Relaxed structures: CdZnO2

Films of CdZnO2 with (11-20) faces were cut to different thicknesses. Each has the bulk's composition, and bare surfaces. Indices refer to the conventional cell of the ordered crystal (P3m1). The in-plane lattice was held at the bulk's, and all atoms relaxed.

The (11-20) surface of CdZnO2 (P3m1), 3.4 Å film, relaxed in PBE (VASP):
8
Lattice="5.7018 0 0 0 5.9635 0 0 0 14.7215" pbc="T T F"
O 3.805 5.092 6.481
O 0.67 2.938 6.59
Cd 2.743 3.276 6.737
Zn 5.55 4.597 7.01
Zn 5.55 1.615 7.712
Cd 2.743 0.294 7.984
O 0.67 5.92 8.131
O 3.805 2.11 8.241

The (11-20) surface of CdZnO2 (P3m1), 5.2 Å film, relaxed in PBE (VASP):
12
Lattice="5.7018 0 0 0 5.9635 0 0 0 16.4431" pbc="T T F"
O 3.751 5.073 6.385
Cd 2.745 3.197 6.55
O 0.641 2.954 6.619
Zn 5.542 4.673 6.815
Cd 2.879 0.059 8.222
Zn 0.02 1.896 8.222
O 3.727 2.081 8.222
O 0.62 5.914 8.222
Zn 5.542 4.673 9.629
O 0.641 2.954 9.824
Cd 2.745 3.197 9.894
O 3.751 5.073 10.058

The (11-20) surface of CdZnO2 (P3m1), 6.9 Å film, relaxed in PBE (VASP):
16
Lattice="5.7018 0 0 0 5.9635 0 0 0 18.1646" pbc="T T F"
O 3.764 5.045 6.33
Cd 2.755 3.18 6.561
O 0.646 2.99 6.672
Zn 5.529 4.702 6.915
Cd 2.841 0.03 8.098
Zn 5.695 1.91 8.179
O 3.706 2.048 8.206
O 0.601 5.937 8.254
O 0.601 2.956 9.911
Zn 5.695 4.892 9.985
O 3.706 5.03 9.958
Cd 2.841 3.012 10.067
Zn 5.529 1.72 11.249
O 0.646 0.009 11.492
Cd 2.755 0.199 11.604
O 3.764 2.063 11.835
